Hg2Si2S3Te3 (C2/m)

Hg2Si2S3Te3 was derived from Cd2Si2S3Te3 (C2/m; itself made from Sb2Te3 by substitution) by replacing Cd by Hg.

How was it computed?
rev-vdW-DF2: plane-wave DFT (VASP), gave the structure

Computing times, on virtual CPUs of a shared server
Method | k-points | One run
rev-vdW-DF2 (VASP) | 8×5×8 | 3.8 min on 12 CPUs
r2SCAN+rVV10 (VASP) | 8×5×8 | 8 min on 8 CPUs
One run is the wall time to compute the 10-atom cell from scratch, at fixed geometry with those k-points, plus any analysis of its bands, orbitals and charges, which differs between methods.

The cell's proportions changed by 24% as it relaxed. A machine-learned potential finds that this structure, once disturbed, distorts and gains at least 82 meV per atom. The density of states is a broadened average over interpolated bands, and can be 20% or more from the value at the Fermi level itself. The formation energy's elemental references include the S8 molecule.

Where are the atoms?
{"space_group": "C2/m (No. 12)", "abc_angstrom": [18.098, 3.765, 8.037], "angles": [90, 113.47, 90], "sites": [["Si", "4i", 0.3984, 0, 0.4766], ["S", "4i", 0.3232, 0, 0.1884], ["S", "2c", 0, 0, 0.5], ["Hg", "4i", 0.9007, 0, 0.0936], ["Te", "4i", 0.1728, 0, 0.3994], ["Te", "2b", 0, 0.5, 0]]}

What does the calculation predict?
Method | Formation energy (eV/atom) | Volume per atom (Å³) | Density of states at E_F (states/eV per atom)
rev-vdW-DF2 | −0.061 | 25.12 | 0.35

It has no band gap in rev-vdW-DF2. With 10×6×10 k-points in place of 8×5×8, rev-vdW-DF2 gives a density of states at E_F of 0.38 states/eV per atom. Local-orbital LDA in the program CP2K has no result, as it relaxes the crystal to another structure.